Relaxed structures: Sn3Si7

In Sn3Si7, one Si atom in 21 (site 1 of 7) was replaced by N or Bi. All runs used one cell of 30 atoms, in which the atoms and the lattice relaxed.

Sn3Si7 (Imm2), relaxed in r2SCAN:
{"group": "Imm2", "cell": {"a": 4.051, "b": 4.087, "c": 29.091}, "sites": [["Si", "2a", 0, 0, 0.1427], ["Si", "2a", 0, 0, 0.5536], ["Si", "2a", 0, 0, 0.9647], ["Si", "2b", 0, 0.5, 0.0983], ["Si", "2b", 0, 0.5, 0.2948], ["Si", "2b", 0, 0.5, 0.5091], ["Si", "2b", 0, 0.5, 0.6871], ["Sn", "2a", 0, 0, 0.3475], ["Sn", "2a", 0, 0, 0.7408], ["Sn", "2b", 0, 0.5, 0.9115]]}

N substituting for Si (site 1 of 7) in Sn3Si7 (Imm2), 1 in 21, relaxed in r2SCAN:
30
Lattice="4.0732 3.9719 0 4.0578 -7.9282 0 2.0366 1.986 -14.3117" pbc="T T T"
Si 4.039 -0.023 -13.945
Si 8.136 0.01 -13.891
Si 4.102 4 -13.945
Si 6.151 -3.993 -12.646
Si 6.049 0.042 -12.646
Si 6.107 3.975 -12.592
Si 6.1 -1.976 -11.427
Si 2.247 1.982 -11.263
Si 5.894 1.995 -11.263
N 4.071 1.989 -10.273
Si 8.19 -2.058 -10.224
Si 4.009 -1.893 -10.224
Si 4.064 0.324 -9.24
Si 4.077 3.653 -9.24
Si 4.063 -3.961 -8.98
Sn 2.034 0.003 -7.668
Sn 6.171 -4.034 -7.564
Sn 6.028 0.083 -7.564
Si 6.1 -1.976 -6.024
Si 2.011 1.932 -5.948
Si 6.13 2.045 -5.948
Sn 4.031 -5.924 -4.449
Sn 4.095 -1.999 -4.449
Sn 4.071 1.989 -4.437
Sn 4.063 -3.961 -2.488
Sn 8.116 -3.934 -2.495
Sn 4.083 -0.018 -2.495
Si 6.088 -3.936 -0.936
Si 2.034 0.003 -0.943
Si 6.111 -0.015 -0.936

N substituting for Si (site 1 of 7) in Sn3Si7 (Imm2), 1 in 21, relaxed in PBEsol (doubtful: it relaxed to a cell whose proportions differ from the given one's by over 8%):
30
Lattice="4.0814 3.9528 0 4.0608 -7.8846 0 2.0407 1.9764 -14.1884" pbc="T T T"
Si 4.037 -0.028 -13.793
Si 4.119 3.988 -13.793
Si 8.149 0.014 -13.722
Si 6.167 -3.974 -12.519
Si 6.05 0.049 -12.519
Si 6.119 3.956 -12.453
Si 6.108 -1.962 -11.312
Si 2.275 1.975 -11.138
Si 5.881 1.985 -11.138
Si 8.211 -2.043 -10.16
Si 4.006 -1.882 -10.16
N 4.078 1.98 -10.207
Si 4.071 0.327 -9.206
Si 4.085 3.633 -9.206
Si 4.068 -3.939 -8.928
Sn 2.037 0.003 -7.65
Sn 6.187 -4.017 -7.535
Sn 6.029 0.092 -7.535
Si 6.108 -1.962 -5.999
Si 2.021 1.913 -5.911
Si 6.135 2.046 -5.911
Sn 4.033 -5.883 -4.431
Sn 4.102 -1.995 -4.431
Sn 4.078 1.98 -4.401
Sn 4.068 -3.939 -2.442
Sn 8.129 -3.895 -2.45
Sn 4.088 -0.03 -2.45
Si 6.096 -3.903 -0.902
Si 2.037 0.003 -0.905
Si 6.12 -0.022 -0.902

Bi substituting for Si (site 1 of 7) in Sn3Si7 (Imm2), 1 in 21, relaxed in r2SCAN:
30
Lattice="4.1311 4.1274 0 4.1309 -8.2546 0 2.0656 2.0637 -14.4997" pbc="T T T"
Si 4.142 0.014 -14.265
Si 8.262 0 -14.283
Si 4.12 4.113 -14.265
Si 6.175 -4.102 -12.99
Si 6.218 -0.025 -12.99
Si 6.197 4.127 -13.018
Si 5.964 -6.186 -11.82
Si 6.429 2.059 -11.82
Si 6.197 -2.064 -11.678
Si 4.185 -2.116 -10.379
Si 8.208 -2.011 -10.379
Bi 4.131 2.064 -10.364
Si 4.131 -4.127 -9.094
Si 8.261 -3.883 -8.935
Si 4.132 -0.244 -8.935
Sn 6.156 -4.096 -7.47
Sn 6.237 -0.032 -7.47
Sn 2.066 0 -7.423
Si 6.218 -6.166 -5.922
Si 6.197 -2.064 -5.89
Si 6.175 2.039 -5.922
Sn 4.146 -6.201 -4.388
Sn 4.116 -2.054 -4.388
Sn 4.131 2.064 -4.382
Sn 4.131 -4.127 -2.566
Sn 4.121 0.007 -2.561
Sn 4.141 4.12 -2.561
Si 6.204 -4.139 -1.029
Si 2.066 0 -1.027
Si 6.189 0.012 -1.029

Bi substituting for Si (site 1 of 7) in Sn3Si7 (Imm2), 1 in 21, relaxed in PBEsol (doubtful: it relaxed to a cell whose proportions differ from the given one's by over 8%):
30
Lattice="4.123 4.1173 0 4.1231 -8.2347 0 2.0615 2.0587 -14.4207" pbc="T T T"
Si 4.136 0.013 -14.181
Si 8.246 0 -14.198
Si 4.111 4.104 -14.181
Si 6.185 4.117 -12.953
Si 6.164 -4.087 -12.92
Si 6.205 -0.03 -12.92
Si 5.948 -6.17 -11.768
Si 6.421 2.053 -11.768
Si 6.185 -2.059 -11.618
Si 4.178 -2.111 -10.33
Si 8.191 -2.007 -10.33
Bi 4.123 2.059 -10.327
Si 4.123 -4.117 -9.053
Si 8.245 -3.88 -8.894
Si 4.124 -0.237 -8.894
Sn 6.142 -4.086 -7.435
Sn 2.062 0 -7.385
Sn 6.227 -0.031 -7.435
Si 6.204 -6.15 -5.89
Si 6.185 -2.059 -5.858
Si 6.165 2.032 -5.89
Sn 4.139 -6.186 -4.359
Sn 4.107 -2.049 -4.359
Sn 4.123 2.059 -4.356
Sn 4.123 -4.117 -2.539
Sn 4.113 0.009 -2.537
Sn 4.133 4.109 -2.537
Si 6.194 -4.129 -1.009
Si 2.062 0 -1.009
Si 6.176 0.011 -1.009
